Computed properties of Sn5SiC2 (Pm)

This crystal was derived from Ge5SiC2 (Pm; itself made from Ge by substitution) by replacing Ge by Sn.

How was it computed?
r2SCAN: meta-GGA DFT (VASP), gave the structure
HSE06: hybrid DFT (VASP), at the r2SCAN geometry
PBEsol: plane-wave DFT (VASP), relaxed for itself
PET-OMat-S: machine-learned potential, relaxed for itself

Computing times, on virtual CPUs of a shared Intel Xeon server
Method | k-points | One run
r2SCAN (VASP) | 6×10×6 | not given
r2SCAN (GPAW) | 6×10×6 | 7.9 min on 8 CPUs
PBEsol (VASP) | 6×10×6 | not given
HSE06 (VASP) | 6×8×6 | not given
PET-OMat-S | n/a | under 1 s on 1 CPU
One run is the wall time to compute the 8-atom cell from scratch, at fixed geometry with those k-points, plus any analysis of its bands, orbitals and charges, which differs between methods. HSE06 (VASP) takes its exact exchange from every second k-point along each axis.

A machine-learned potential finds that this structure, once disturbed, distorts and gains at least 80 meV per atom. The formation energy's elemental references include diamond-cubic C. HSE06 tends to make a metal's bands too wide and its moments too large, so a GGA is often nearer to measurement. The density of states is a broadened average over interpolated bands, and can be 20% or more from the value at the Fermi level itself.

Where are the atoms?
The crystal is monoclinic (Pm). Its primitive cell in extended XYZ format, in Å:
8
Lattice="6.6408 0 -0.0253 0 3.9686 0 -0.0291 0 7.3052" pbc="T T T"
C 3.072 1.984 6.685
C 3.565 1.984 0.73
Si 0.263 0 2.26
Sn 5.784 1.984 1.098
Sn 0.888 1.984 6.286
Sn 6.38 0 4.711
Sn 2.944 0 2.059
Sn 3.55 0 5.291

What is known of its stability?
At 0 K, PET-OMat-S finds almost no stiffness against one strain. In r2SCAN it is unstable against its elements.

What does the calculation predict?
Property | r2SCAN | HSE06 | PBEsol | PET-OMat-S
Formation energy (eV/atom) | 0.671 | n/a | 0.632 | 0.611
Volume per atom (Å³) | 24.07 | n/a | 23.41 | 24.97
Density of states within 0.4 eV of E_F (states/eV per atom) | 0.26 | 0.20 | 0.32 | n/a

It has no band gap in r2SCAN. It has none in HSE06 either.